CoHg8 (I4/mmm)

This crystal was derived from CoAu8 (I4/mmm) by replacing Au by Hg.

We optimised the atoms and lattice with plane-wave PBEsol in VASP, keeping the symmetry. We then ran r2SCAN (VASP) and OFR2 (VASP) on the result.

Computing times, on virtual CPUs of a shared Intel Xeon server
Method | k-points | One run
PBEsol (VASP) | 8×8×8 | not given
r2SCAN (VASP) | 8×8×8 | not given
OFR2 (VASP) | 8×8×8 | not given
PBEsol+DMFT (w2dynamics) | 10×10×10 | 13 min on 8 CPUs
One run is the wall time to compute the 9-atom cell from scratch, at fixed geometry with those k-points, plus any analysis of its bands, orbitals and charges, which differs between methods. DMFT's k-points and times are for primitive cells, which can have fewer atoms, and one run covers its bands and all the iterations of its loop.

A machine-learned potential finds that this structure, once disturbed, distorts and gains at least 199 meV per atom. OFR2 is an orbital-free form of r2SCAN, made for metals, which takes the density's Laplacian in place of the kinetic energy density. The density of states is a broadened average over interpolated bands, and can be 20% or more from the value at the Fermi level itself. The spins were started parallel, and another order may lie lower.

The crystal is tetragonal (I4/mmm). Its primitive cell in POSCAR format:
CoHg8
1.0
-4.7208 4.7208 2.1175
4.7208 -4.7208 2.1175
4.7208 4.7208 -2.1175
Co Hg
1 8
Direct
0 0 0
0.3425 0.3425 0.6851
0.6575 0.6575 0.3149
0.3425 0.6575 0
0.6575 0.3425 0
0 0.3255 0.3255
0 0.6745 0.6745
0.3255 0 0.3255
0.6745 0 0.6745

Formation energy (eV/atom): PBEsol gives 0.236
Spin moment per atom (μB): PBEsol gives 0.19, r2SCAN gives 0.23, OFR2 gives 0.21
Volume per atom (Å³): PBEsol gives 20.97
Density of states at E_F (states/eV per atom): PBEsol gives 0.74, r2SCAN gives 0.48, OFR2 gives 0.53

It has no band gap in PBEsol. In Quantum ESPRESSO, PBEsol gives a density of states at E_F of 0.80 states/eV per atom. The machine-learned potential PET-OMat-S has no result, as its cell changes shape by over a third as it relaxes. Dynamical mean-field theory (PBEsol+DMFT in w2dynamics; U = 7.3 eV and J = 0.88 eV on Co d) describes the paramagnet at 600 K. Such results depend on U and J. The paramagnet is a bad metal, in which d electrons of Co scatter too strongly to form quasiparticles, so it has no mass enhancement. It has unscreened d moments of up to 1.8 μB.

In PBEsol it is unstable against its elements.